Hexagonal CsScTe2 from first principles

This crystal was built from RbScTe2 (P63/mmc) by replacing Rb by Cs.

The geometry is from r2SCAN (our DFT code, 500 eV cutoff) under symmetry constraints. Values from the hybrid HSE06 (VASP), PBEsol (VASP) and the machine-learned potential MACE-MPA-0 follow a separate relaxation.

Computing times, on virtual CPUs of a shared AMD EPYC server
Method | k-points | One run
r2SCAN (our DFT code) | 7×7×2 | 39 s on 1 CPU
PBEsol (VASP) | 7×7×2 | not given
r2SCAN+D3(BJ) (our DFT code) | 7×7×2 | 26 s on 1 CPU
HSEsol (our DFT code) | 4×4×1 | 39 s on 1 CPU
HSE06 (VASP) | 4×4×1 | not given
MACE-MPA-0 | n/a | under 1 s on 1 CPU
One run is the wall time to compute the 8-atom cell from scratch, at fixed geometry with those k-points, plus any analysis of its bands, orbitals and charges, which differs between methods. Semilocal runs correct the energies, forces and stresses of HSEsol (our DFT code) and HSE06 (VASP) for a coarse k-mesh, and a single run's time leaves them out.

Spin-orbit coupling is left out of the properties listed below, though the crystal holds Te. The HSE06 k-mesh is coarse, which can put its gap about 0.05 eV off.

{"space_group": "P63/mmc (No. 194)", "abc_angstrom": [4.351, 4.351, 17.655], "angles": [90, 90, 120], "sites": [["Sc", "2a", 0, 0, 0], ["Cs", "2c", 0.3333, 0.6667, 0.25], ["Te", "4f", 0.6667, 0.3333, 0.0904]]}

Sc has 6 Te at 2.98 Å.

Property | r2SCAN | HSE06 | PBEsol | MACE-MPA-0
Band gap (eV) | 1.20 | 1.65 | 0.71 | n/a
Formation energy (eV/atom) | −1.484 | −1.441 | −1.244 | −1.261
Volume per atom (Å³) | 36.18 | 36.00 | 34.48 | 36.57
Mean static permittivity | 13.9 | n/a | n/a | n/a
Bulk modulus (GPa) | n/a | n/a | 32 | 28
Harmonic-mean electron mass (m_e) | 0.613 | 0.524 | 0.525 | n/a
Harmonic-mean hole mass (m_e) | 0.38 | 0.37 | 0.33 | n/a
Mean electronic permittivity | 6.93 | n/a | n/a | n/a
Shear modulus (GPa) | n/a | n/a | 18 | 16
Debye temperature from elasticity (K) | n/a | n/a | 191 | 178

In r2SCAN the gap is indirect; the valence edge is mainly Te p; the conduction edge is mainly Sc d.

At 0 K, r2SCAN finds no imaginary vibration at the zone centre.